Relaxed structures: Mg2Zn5O7

The amount of Al in Mg2Zn5O7 was varied, by putting it in place of one Zn atom (site 2 of 3) in cells of 42 and 14 atoms. In each cell the atoms and the lattice relaxed.

Mg2Zn5O7 (R-3m), relaxed in PBEsol (VASP):
{"group": "R-3m", "cell": {"a": 3.013, "c": 51.469}, "sites": [["Mg", "6c", 0, 0, 0.4287], ["O", "3b", 0, 0, 0.5], ["O", "6c", 0, 0, 0.0724], ["O", "6c", 0, 0, 0.215], ["O", "6c", 0, 0, 0.3574], ["Zn", "3a", 0, 0, 0], ["Zn", "6c", 0, 0, 0.1426], ["Zn", "6c", 0, 0, 0.2853]]}

Al substituting for Zn (site 2 of 3) in Mg2Zn5O7 (R-3m), 6.67% Al, relaxed in r2SCAN (VASP):
{"group": "C2/m", "cell": {"a": 5.227, "b": 9.058, "c": 17.282, "beta": 95.84}, "sites": [["Al", "2a", 0, 0, 0], ["Mg", "4i", 0.0719, 0.5, 0.7132], ["Mg", "8j", 0.0708, 0.1662, 0.7132], ["O", "2d", 0, 0.5, 0.5], ["O", "4h", 0, 0.1665, 0.5], ["O", "4i", 0.0721, 0, 0.2173], ["O", "4i", 0.1736, 0.5, 0.934], ["O", "4i", 0.2171, 0, 0.6476], ["O", "8j", 0.0708, 0.3333, 0.2131], ["O", "8j", 0.1299, 0.1519, 0.9341], ["O", "8j", 0.2151, 0.3327, 0.6476], ["Zn", "4g", 0, 0.3333, 0], ["Zn", "4i", 0.143, 0, 0.4282], ["Zn", "4i", 0.2183, 0.5, 0.145], ["Zn", "8j", 0.143, 0.3333, 0.4282], ["Zn", "8j", 0.2127, 0.1647, 0.1452]]}

Al substituting for Zn (site 2 of 3) in Mg2Zn5O7 (R-3m), 6.67% Al, relaxed in PBEsol (VASP):
{"group": "C2/m", "cell": {"a": 5.233, "b": 9.069, "c": 17.266, "beta": 95.85}, "sites": [["Al", "2a", 0, 0, 0], ["Mg", "4i", 0.072, 0.5, 0.7131], ["Mg", "8j", 0.0708, 0.1662, 0.7131], ["O", "2d", 0, 0.5, 0.5], ["O", "4h", 0, 0.1664, 0.5], ["O", "4i", 0.072, 0, 0.2171], ["O", "4i", 0.1727, 0.5, 0.9339], ["O", "4i", 0.217, 0, 0.6472], ["O", "8j", 0.0707, 0.3333, 0.2129], ["O", "8j", 0.1303, 0.1523, 0.9339], ["O", "8j", 0.215, 0.3326, 0.6472], ["Zn", "4g", 0, 0.3333, 0], ["Zn", "4i", 0.1428, 0, 0.4283], ["Zn", "4i", 0.2177, 0.5, 0.145], ["Zn", "8j", 0.1428, 0.3333, 0.4283], ["Zn", "8j", 0.213, 0.165, 0.1451]]}

Al substituting for Zn (site 2 of 3) in Mg2Zn5O7 (R-3m), 20% Al, spin-polarized, relaxed in r2SCAN (VASP):
14
Lattice="1.4781 2.5602 0 -1.4781 2.5602 0 0 -1.7068 19.2383" pbc="T T T"
Al -0.014 0.008 0.627
O -0.014 1.714 1.942
Zn -0.014 3.421 3.232
O -0.014 0.008 4.482
Mg -0.014 1.714 5.692
O -0.014 3.421 6.857
Zn -0.014 0.008 8.151
O -0.014 1.714 9.387
Zn -0.014 3.421 10.666
O -0.014 0.008 11.919
Mg -0.014 1.714 13.13
O -0.014 3.421 14.292
Zn -0.014 0.008 15.641
O -0.014 1.714 19.215

Al substituting for Zn (site 2 of 3) in Mg2Zn5O7 (R-3m), 20% Al, spin-polarized, relaxed in PBEsol (VASP):
14
Lattice="1.4808 2.5648 0 -1.4808 2.5648 0 0 -1.7098 19.1245" pbc="T T T"
Al -0.014 0.008 0.588
O -0.014 1.718 1.898
Zn -0.014 3.427 3.19
O -0.014 0.008 4.433
Mg -0.014 1.718 5.651
O -0.014 3.427 6.817
Zn -0.014 0.008 8.11
O -0.014 1.718 9.343
Zn -0.014 3.427 10.622
O -0.014 0.008 11.868
Mg -0.014 1.718 13.085
O -0.014 3.427 14.247
Zn -0.014 0.008 15.593
O -0.014 1.718 19.048
